Computed properties of SrPdGa (P-6m2)

SrPdGa was derived from SrPdIn (P-6m2) by replacing In by Ga.

The geometry is from r2SCAN (our DFT code, 500 eV cutoff) under symmetry constraints. Values from PBEsol (our DFT code) follow a separate relaxation.

Computing times, on virtual CPUs of a shared Intel Xeon server
Method | k-points | One run
r2SCAN (our DFT code) | 9×9×8 | 61 s on 1 CPU
PBEsol (our DFT code) | 9×9×8 | 44 s on 1 CPU
r2SCAN+SOC (our DFT code) | 9×9×8 | 82 s on 1 CPU
HSE06 (our DFT code) | 7×7×7 | 71 s on 2 CPUs
One run is the wall time to compute the 3-atom cell from scratch, at fixed geometry with those k-points, plus any analysis of its bands, orbitals and charges, which differs between methods.

The plasma energy is the unscreened one, from the bands' slopes on the Fermi surface, which was sampled on a fine grid of its own, and not on the k-mesh. It is not the plasmon's energy, which is shifted by transitions between bands. Among metals that have been measured, Drude fits to optical data mostly come within 10% of such values for simple and noble metals. They are up to about 40% lower for transition metals and their compounds, and lower still for strongly correlated ones. The mean over directions is a root mean square. The product ρλ of resistivity and mean free path follows from the Fermi surface alone, which was sampled on a fine grid of its own, and not on the k-mesh. It assumes one mean free path λ for all electrons, and gives neither ρ nor λ by itself. The smaller it is, the less resistivity a thin film's or wire's surfaces add. As a guide to real films it is rough: among metals that have been measured, fits to resistivity against thickness match it for some, and are larger for most, at times tenfold. The mean over directions is a harmonic one, and can be far from the value in any one direction: here the values in the basal plane and along c differ by a factor of up to 1.7.

Property | Method and value
Formation energy (eV/atom) | r2SCAN gives −0.688, PBEsol gives −0.629
Volume per atom (Å³) | r2SCAN gives 24.64, PBEsol gives 23.69
Drude plasma energy (mean over directions), in eV | r2SCAN gives 5.62, PBEsol gives 5.47
Resistivity times mean free path, ρλ (mean over directions), in 10⁻¹⁶ Ω m² | r2SCAN gives 11.6, PBEsol gives 11.4

It has no band gap in r2SCAN, and the states at the Fermi level are mainly Ga p. It has none in HSE06 either. BLYP in the program VASP disagrees on the volume per atom, giving 26.49 Å³.

At 0 K, PBEsol finds no imaginary vibration in a supercell of 81 atoms.

The crystal is hexagonal (P-6m2). Its primitive cell in JSON:
{"lattice_angstrom": [[4.3372, 0.0, 0.0], [-2.1686, 3.7561, 0.0], [0.0, 0.0, 4.5373]], "species": ["Sr", "Pd", "Ga"], "fractional": [[0.0, 0.0, 0.0], [0.3333, 0.6667, 0.5], [0.6667, 0.3333, 0.5]]}